Computed properties of Pt3Hg3ZnSn (Pmm2)

This crystal was modelled from Pt3Cd3ZnSn (Pmm2; itself made from Ag3Sn by substitution) by replacing Cd by Hg.

LDA: plane-wave DFT (VASP), gave the structure
PET-OMat-S: machine-learned potential, relaxed for itself

Computing times, on virtual CPUs of a shared server
Method | k-points | One run
LDA (VASP) | 8×6×7 | 4 min on 2 CPUs
PET-OMat-S | n/a | under 1 s on 1 CPU
One run is the wall time to compute the 8-atom cell from scratch, at fixed geometry with those k-points, plus any analysis of its bands, orbitals and charges, which differs between methods.

A machine-learned potential finds that this structure, once disturbed, distorts and gains at least 75 meV per atom. The density of states is a broadened average over interpolated bands, and can be 20% or more from the value at the Fermi level itself.

data_Pt3Hg3ZnSn
_symmetry_space_group_name_H-M 'Pmm2'
_symmetry_Int_Tables_number 25
_cell_length_a 4.228
_cell_length_b 6.189
_cell_length_c 5.394
_cell_angle_alpha 90
_cell_angle_beta 90
_cell_angle_gamma 90
loop_
_atom_site_label
_atom_site_fract_x
_atom_site_fract_y
_atom_site_fract_z
Zn1 0 0 0.3728
Hg1 0.5 0 0.68
Hg2 0.5 0.2352 0.1668
Sn1 0.5 0.5 0.6515
Pt1 0 0.5 0.3277
Pt2 0 0.2701 0.8172

Property | Method and value
Formation energy (eV/atom) | LDA gives −0.071, PET-OMat-S gives −0.011
Volume per atom (Å³) | LDA gives 17.65, PET-OMat-S gives 19.35
Density of states at E_F (states/eV per atom) | LDA gives 0.32

It has no band gap in LDA. Local-orbital LDA in the program SIESTA disagrees on the formation energy, giving −0.194 eV/atom.

At 0 K, PET-OMat-S finds it unstable, with imaginary vibration at the zone centre (down to 43i cm⁻¹).